Relaxed structures: BaCaZr2O6

Films of BaCaZr2O6 with (100) faces were cut to different thicknesses. Each has the bulk's composition, and bare surfaces. Indices refer to the conventional cell of the ordered crystal (Imm2). The in-plane lattice was held at the bulk's, and all atoms relaxed.

BaCaZr2O6 (Imm2), relaxed in PBEsol (GPAW):
{"group": "Imm2", "cell": {"a": 5.837, "b": 8.126, "c": 5.792}, "sites": [["Ba", "2a", 0, 0, 0.4978], ["Ca", "2b", 0, 0.5, 0.5258], ["O", "2a", 0, 0, 0.9431], ["O", "2b", 0, 0.5, 0.1081], ["O", "8e", 0.2329, 0.2954, 0.7305], ["Zr", "4d", 0, 0.2508, 0.0017]]}

The (100) surface of BaCaZr2O6 (Imm2), 5.8 Å film, relaxed in PBEsol (GPAW):
20
Lattice="8.1264 0 0 0 5.7917 0 0 0 18.642" pbc="T T F"
O 1.727 4.631 7.001
O 6.4 4.631 7.001
Ba 4.063 5.711 7.079
O 0 2.393 7.843
Ca 0 0.13 7.863
O 4.063 3.172 8.037
Zr 1.927 3.107 8.163
Zr 6.199 3.107 8.163
O 2.276 1.039 8.721
O 5.851 1.039 8.721
O 1.788 3.935 9.921
O 6.339 3.935 9.921
Zr 2.136 0.211 10.479
Zr 5.99 0.211 10.479
O 0 0.277 10.605
Ca 4.063 3.026 10.779
O 4.063 5.288 10.799
O 2.336 1.735 11.641
O 5.79 1.735 11.641
Ba 0 2.815 11.563

The (100) surface of BaCaZr2O6 (Imm2), 8.8 Å film, relaxed in PBEsol (GPAW):
30
Lattice="8.1264 0 0 0 5.7917 0 0 0 21.5651" pbc="T T F"
O 1.769 4.809 6.979
O 6.358 4.809 6.979
O 4.063 2.678 7.416
O 0 2.57 7.658
Ba 4.063 0.048 7.809
Zr 2.023 3.119 7.815
Zr 6.103 3.119 7.815
Ca 0 0.229 7.906
O 1.851 1.237 9.191
O 6.276 1.237 9.191
O 2.418 4.05 9.496
O 5.709 4.05 9.496
O 4.063 0.436 10.783
Ba 0 2.732 10.783
Ca 4.063 2.88 10.783
O 0 5.397 10.783
Zr 2.062 5.758 10.783
Zr 6.064 5.758 10.783
O 2.418 4.05 12.069
O 5.709 4.05 12.069
O 1.851 1.237 12.374
O 6.276 1.237 12.374
Ca 0 0.229 13.659
Ba 4.063 0.048 13.757
Zr 2.023 3.119 13.75
Zr 6.103 3.119 13.75
O 0 2.57 13.907
O 4.063 2.678 14.149
O 1.769 4.809 14.586
O 6.358 4.809 14.586

The (100) surface of BaCaZr2O6 (Imm2), 11.7 Å film, relaxed in PBEsol (GPAW):
40
Lattice="8.1264 0 0 0 5.7917 0 0 0 24.4882" pbc="T T F"
O 1.729 4.763 7.032
O 6.397 4.763 7.032
Ba 4.063 0.092 7.331
O 4.063 2.861 7.46
O 0 2.476 7.846
Zr 2.013 3.098 7.942
Zr 6.113 3.098 7.942
Ca 0 0.172 8.029
O 2.227 1.138 9.032
O 5.899 1.138 9.032
O 2.156 3.954 9.688
O 5.97 3.954 9.688
O 0 0.06 10.532
Zr 2.096 0.063 10.73
Zr 6.031 0.063 10.73
Ca 4.063 2.98 10.805
Ba 0 2.954 10.897
O 4.063 5.315 11.017
O 2.361 1.696 11.946
O 5.765 1.696 11.946
O 1.702 4.592 12.542
O 6.425 4.592 12.542
O 0 2.419 13.472
Ba 4.063 0.058 13.591
Ca 0 0.085 13.683
Zr 1.968 2.959 13.758
Zr 6.159 2.959 13.758
O 4.063 2.956 13.957
O 1.907 1.058 14.8
O 6.22 1.058 14.8
O 1.836 4.034 15.456
O 6.291 4.034 15.456
Zr 2.05 0.202 16.547
Zr 6.076 0.202 16.547
Ca 4.063 3.068 16.459
O 4.063 5.372 16.642
O 0 5.757 17.028
Ba 0 2.988 17.158
O 2.334 1.867 17.456
O 5.793 1.867 17.456
